Relaxed structures: ScPt2Cd

Hydrostatic pressure was applied to ScPt2Cd. The atoms and the lattice relaxed at each pressure.

ScPt2Cd (P4/mmm), relaxed in r2SCAN (VASP):
{"group": "P4/mmm", "cell": {"a": 3.425, "c": 5.927}, "sites": [["Cd", "1b", 0, 0, 0.5], ["Pt", "2h", 0.5, 0.5, 0.2461], ["Sc", "1a", 0, 0, 0]]}

ScPt2Cd (P4/mmm), relaxed in TM (VASP):
{"group": "P4/mmm", "cell": {"a": 3.4, "c": 5.906}, "sites": [["Cd", "1b", 0, 0, 0.5], ["Pt", "2h", 0.5, 0.5, 0.2473], ["Sc", "1a", 0, 0, 0]]}

ScPt2Cd (P4/mmm), at 5 GPa, relaxed in r2SCAN (VASP):
{"group": "P4/mmm", "cell": {"a": 3.39, "c": 5.873}, "sites": [["Cd", "1b", 0, 0, 0.5], ["Pt", "2h", 0.5, 0.5, 0.2466], ["Sc", "1a", 0, 0, 0]]}

ScPt2Cd (P4/mmm), at 5 GPa, relaxed in PBEsol (VASP):
{"group": "P4/mmm", "cell": {"a": 3.365, "c": 5.821}, "sites": [["Cd", "1b", 0, 0, 0.5], ["Pt", "2h", 0.5, 0.5, 0.2466], ["Sc", "1a", 0, 0, 0]]}

ScPt2Cd (P4/mmm), at 5 GPa, relaxed in TM (VASP):
{"group": "P4/mmm", "cell": {"a": 3.367, "c": 5.856}, "sites": [["Cd", "1b", 0, 0, 0.5], ["Pt", "2h", 0.5, 0.5, 0.2475], ["Sc", "1a", 0, 0, 0]]}

ScPt2Cd (P4/mmm), at 10 GPa, relaxed in r2SCAN (VASP):
{"group": "P4/mmm", "cell": {"a": 3.359, "c": 5.826}, "sites": [["Cd", "1b", 0, 0, 0.5], ["Pt", "2h", 0.5, 0.5, 0.247], ["Sc", "1a", 0, 0, 0]]}

ScPt2Cd (P4/mmm), at 10 GPa, relaxed in PBEsol (VASP):
{"group": "P4/mmm", "cell": {"a": 3.335, "c": 5.777}, "sites": [["Cd", "1b", 0, 0, 0.5], ["Pt", "2h", 0.5, 0.5, 0.2469], ["Sc", "1a", 0, 0, 0]]}

ScPt2Cd (P4/mmm), at 10 GPa, relaxed in TM (VASP):
{"group": "P4/mmm", "cell": {"a": 3.337, "c": 5.81}, "sites": [["Cd", "1b", 0, 0, 0.5], ["Pt", "2h", 0.5, 0.5, 0.2477], ["Sc", "1a", 0, 0, 0]]}

ScPt2Cd (P4/mmm), at 20 GPa, relaxed in r2SCAN (VASP):
{"group": "P4/mmm", "cell": {"a": 3.307, "c": 5.748}, "sites": [["Cd", "1b", 0, 0, 0.5], ["Pt", "2h", 0.5, 0.5, 0.2473], ["Sc", "1a", 0, 0, 0]]}

ScPt2Cd (P4/mmm), at 20 GPa, relaxed in PBEsol (VASP):
{"group": "P4/mmm", "cell": {"a": 3.285, "c": 5.703}, "sites": [["Cd", "1b", 0, 0, 0.5], ["Pt", "2h", 0.5, 0.5, 0.2471], ["Sc", "1a", 0, 0, 0]]}

ScPt2Cd (P4/mmm), at 20 GPa, relaxed in TM (VASP):
{"group": "P4/mmm", "cell": {"a": 3.288, "c": 5.733}, "sites": [["Cd", "1b", 0, 0, 0.5], ["Pt", "2h", 0.5, 0.5, 0.2479], ["Sc", "1a", 0, 0, 0]]}
